Computed properties of CaSnZnSb2 (Cmc21)

CaSnZnSb2 was modelled from BaSnZnSb2 (Cmc21) by replacing Ba by Ca.

How was it computed?
The DFT code relaxed the cell in PBEsol, with the DFT code's soft PAW datasets, plane waves to 420 eV, Gaussian smearing of 0.1 eV. A copy was also relaxed with the hybrid HSE06 and the machine-learned potential PET-MAD-S 1.6.

Computing times, on virtual CPUs of a shared AMD EPYC server
Method | k-points | One run
PBEsol | 7×7×5 | 2 min on 1 CPU
HSE06 | 7×7×5 | 74 s on 12 CPUs
HSE03 | 7×7×5 | 87 s on 12 CPUs
PET-MAD-S 1.6 | n/a | under 1 s on 1 CPU
One run is the wall time to compute the 10-atom cell from scratch, at fixed geometry with those k-points, plus any analysis of its bands, orbitals and charges, which differs between methods.

PBEsol: This metal's shear constants change too much with the k-mesh or smearing to give. HSE06 tends to make a metal's bands too wide and its moments too large, so a GGA is often nearer to measurement. The density of states is a broadened average over interpolated bands, and can be 20% or more from the value at the Fermi level itself.

What does the calculation predict?
Formation energy (eV/atom): PBEsol gives −0.362, HSE06 gives −0.400, PET-MAD-S 1.6 gives −0.404
Volume per atom (Å³): PBEsol gives 26.48, HSE06 gives 28.03, PET-MAD-S 1.6 gives 27.97
Bulk modulus (GPa): PBEsol gives 43, PET-MAD-S 1.6 gives 40
Density of states at E_F (states/eV per atom): PBEsol gives 0.20, HSE06 gives 0.08

It has no band gap in PBEsol. It has none in HSE06 or HSE03 either. r2SCAN in a DFT program has no result, as its relaxation didn't settle in 14 steps.

What is known of its stability?
At 0 K, PBEsol finds no imaginary vibration at the zone centre.

Where are the atoms?
data_CaSnZnSb2
_symmetry_space_group_name_H-M 'Cmc21'
_symmetry_Int_Tables_number 36
_cell_length_a 4.813
_cell_length_b 16.039
_cell_length_c 6.862
_cell_angle_alpha 90
_cell_angle_beta 90
_cell_angle_gamma 90
loop_
_atom_site_label
_atom_site_fract_x
_atom_site_fract_y
_atom_site_fract_z
Zn1 0 0.606 0.1199
Sn1 0 0.0187 0.7895
Sb1 0 0.1773 0.0017
Sb2 0 0.4408 0.0096
Ca1 0 0.1898 0.4855